Relaxed structures: Ca3Pd2Ag7

The amount of Co in Ca3Pd2Ag7 was varied, by putting it in place of one Pd atom in cells of 36 and 24 atoms. In each cell the atoms and the lattice relaxed.

Ca3Pd2Ag7 (R-3m), relaxed in PBEsol:
{"group": "R-3m", "cell": {"a": 5.492, "c": 27.409}, "sites": [["Ag", "3b", 0, 0, 0.5], ["Ag", "18h", 0.0021, 0.501, 0.9176], ["Ca", "3a", 0, 0, 0], ["Ca", "6c", 0, 0, 0.14], ["Pd", "6c", 0, 0, 0.3331]]}

Co substituting for Pd in Ca3Pd2Ag7 (R-3m), 16.7% Co, spin-polarized, relaxed in r2SCAN (doubtful: the cells may be in different spin or electronic states, so their differences needn't come from the stated change):
36
Lattice="0.0078 9.6239 0.0037 8.3384 -4.8052 0.0037 -2.7882 -1.6098 -9.2046" pbc="T T T"
Ca 2.765 -1.712 -9.199
Ca -2.673 -1.543 -9.203
Pd 0.02 0.012 -9.196
Pd 5.483 0.07 -9.192
Ca -0.1 3.251 -9.199
Pd 2.802 4.714 -9.192
Ag 1.393 0.804 -6.978
Ag 4.153 -4.02 -6.925
Ag 0.003 -1.593 -6.924
Ag 5.548 -1.586 -6.942
Ag -1.378 0.799 -6.924
Ag 4.164 0.807 -6.939
Ag 2.781 3.203 -6.939
Ag -1.405 5.607 -6.925
Ag 1.4 5.598 -6.942
Ca 2.776 -1.601 -5.332
Ca 0.002 3.205 -5.332
Ca 5.559 3.209 -5.328
Ag 5.554 -3.201 -4.598
Ag 2.78 1.605 -4.601
Ag 0.005 6.41 -4.598
Ca -0.007 -0.004 -3.869
Ca 5.557 0.011 -3.856
Ca 2.788 4.807 -3.856
Ag 4.16 -2.409 -2.256
Ag 6.957 -2.401 -2.271
Ag 2.784 -0.009 -2.278
Ag 1.385 2.415 -2.278
Ag 6.931 2.422 -2.256
Ag -0.007 4.807 -2.256
Ag 5.563 4.791 -2.256
Ag 1.399 7.225 -2.271
Ag 4.186 2.417 -2.227
Pd 2.768 -1.595 -0.005
Pd 0.002 3.194 -0.005
Co 5.588 3.226 -0.01

Co substituting for Pd in Ca3Pd2Ag7 (R-3m), 16.7% Co, spin-polarized, relaxed in PBEsol:
36
Lattice="0.0116 9.516 -0.0001 8.2469 -4.7479 -0.0001 -2.7526 -1.5892 -9.0847" pbc="T T T"
Ca -2.697 -1.557 -9.081
Ca 2.741 -1.631 -9.083
Pd -0.033 -0.019 -9.081
Pd 5.443 0.053 -9.078
Ca -0.042 3.19 -9.083
Pd 2.767 4.687 -9.078
Ag 1.391 0.803 -6.938
Ag 4.124 0.805 -6.869
Ag 2.759 3.169 -6.869
Ag 4.113 -3.968 -6.836
Ag 0.007 -1.569 -6.818
Ag 5.496 -1.563 -6.845
Ag -1.356 0.791 -6.818
Ag -1.38 5.546 -6.836
Ag 1.394 5.541 -6.845
Ca 2.75 -1.575 -5.274
Ca 0.011 3.169 -5.274
Ca 5.501 3.176 -5.258
Ag 2.759 1.593 -4.557
Ag 5.494 -3.167 -4.537
Ag 0.004 6.342 -4.537
Ca -0.01 -0.006 -3.813
Ca 5.501 0.013 -3.804
Ca 2.762 4.758 -3.804
Ag 2.751 -0.008 -2.27
Ag 1.369 2.387 -2.27
Ag 4.114 -2.376 -2.236
Ag 6.879 -2.368 -2.243
Ag 4.143 2.392 -2.165
Ag 6.855 2.398 -2.22
Ag 5.504 4.738 -2.22
Ag 0 4.751 -2.236
Ag 1.389 7.142 -2.243
Pd 2.743 -1.563 -0.005
Pd 0.018 3.157 -0.005
Co 5.579 3.221 -0.025

Co substituting for Pd in Ca3Pd2Ag7 (R-3m), 25% Co, spin-polarized, relaxed in r2SCAN (doubtful: the cells may be in different spin or electronic states, so their differences needn't come from the stated change):
24
Lattice="2.7821 4.8187 0 -2.7821 4.8187 0 -2.7821 -1.6062 18.305" pbc="T T T"
Ca 0 0 0.002
Pd 0 6.425 0.004
Ag -1.401 2.404 2.272
Ag 0 4.83 2.272
Ag -1.381 7.222 2.272
Ca -2.782 4.819 3.881
Ag 0 3.212 4.602
Ca 0 6.425 5.336
Ag 0 1.588 6.94
Ag -1.407 4.025 6.94
Ag 1.407 4.025 6.94
Co -2.782 4.819 9.144
Ca 0 6.425 9.149
Pd 0 3.212 9.159
Ag -4.173 4.016 11.365
Ag -1.391 4.016 11.365
Ag -2.782 6.425 11.365
Ca -2.782 1.606 12.973
Ag -2.782 4.819 13.704
Ca 0 3.212 14.43
Ag -1.401 0.809 16.031
Ag -2.782 3.201 16.031
Ag -1.381 5.627 16.031
Pd -2.782 1.606 18.299

Co substituting for Pd in Ca3Pd2Ag7 (R-3m), 25% Co, spin-polarized, relaxed in PBEsol:
24
Lattice="2.7467 4.7574 0 -2.7467 4.7574 0 -2.7467 -1.5858 18.1343" pbc="T T T"
Ca -2.747 4.757 0.008
Pd 0 6.343 0.005
Ag -1.383 2.373 2.257
Ag 0 4.768 2.257
Ag -1.364 7.131 2.257
Ca -2.747 4.757 3.847
Ag 0 3.172 4.563
Ca 0 6.343 5.298
Ag 0 1.566 6.88
Ag -1.391 3.975 6.88
Ag 1.391 3.975 6.88
Co -2.747 4.757 9.05
Pd 0 3.172 9.072
Ca 0 6.343 9.063
Ag -4.118 3.965 11.25
Ag -1.375 3.965 11.25
Ag -2.747 6.341 11.25
Ca -2.747 1.586 12.842
Ag -2.747 4.757 13.569
Ca 0 3.172 14.309
Ag -1.382 0.798 15.876
Ag -2.747 3.161 15.876
Ag -1.364 5.555 15.876
Pd -2.747 1.586 18.128
